HfMn5O6 (P-6)

This crystal was built from HfTi5O6 (P-6; itself made from TiO by substitution) by replacing Ti by Mn.

Structure relaxed by PBEsol in the program VASP. Relaxed separately: the machine-learned potential PET-OMat-S.

Computing times, on virtual CPUs of a shared server
Method | k-points | One run
PBEsol (VASP) | 7×7×5 | 4.9 min on 2 CPUs
PET-OMat-S | n/a | under 1 s on 1 CPU
One run is the wall time to compute the 12-atom cell from scratch, at fixed geometry with those k-points, plus any analysis of its bands, orbitals and charges, which differs between methods.

The density of states is a broadened average over interpolated bands, and can be 20% or more from the value at the Fermi level itself. PBEsol often misses the gap of magnetic compounds like this one. The formation energy's elemental references include antiferromagnetic fcc Mn. Bulk HfMn5O6 was computed with parallel spins. At its relaxed geometry under PBEsol, the lower of two antiparallel starts ends about 195 meV per magnetic atom lower, so the moment, gap and stability given are not the ground state's.

data_HfMn5O6
_symmetry_space_group_name_H-M 'P-6'
_symmetry_Int_Tables_number 174
_cell_length_a 5.111
_cell_length_b 5.111
_cell_length_c 5.76
_cell_angle_alpha 90
_cell_angle_beta 90
_cell_angle_gamma 120
loop_
_atom_site_label
_atom_site_fract_x
_atom_site_fract_y
_atom_site_fract_z
O1 0.3886 0.0017 0.2467
Mn1 0.3333 0.6667 0
Mn2 0 0 0.2257
Mn3 0.6667 0.3333 0.5
Mn4 0.3333 0.6667 0.5
Hf1 0.6667 0.3333 0

Property | Method and value
Formation energy (eV/atom) | PBEsol gives −1.509
Spin moment per atom (μB) | PBEsol gives 1.63
Volume per atom (Å³) | PBEsol gives 10.86, PET-OMat-S gives 12.51
Bulk modulus (GPa) | PET-OMat-S gives 122
Density of states within 0.4 eV of E_F (states/eV per atom) | PBEsol gives 0.67

It has no band gap in PBEsol, and the states at the Fermi level are mainly Mn d.

At 0 K, PET-OMat-S finds no imaginary vibration in a supercell of 48 atoms.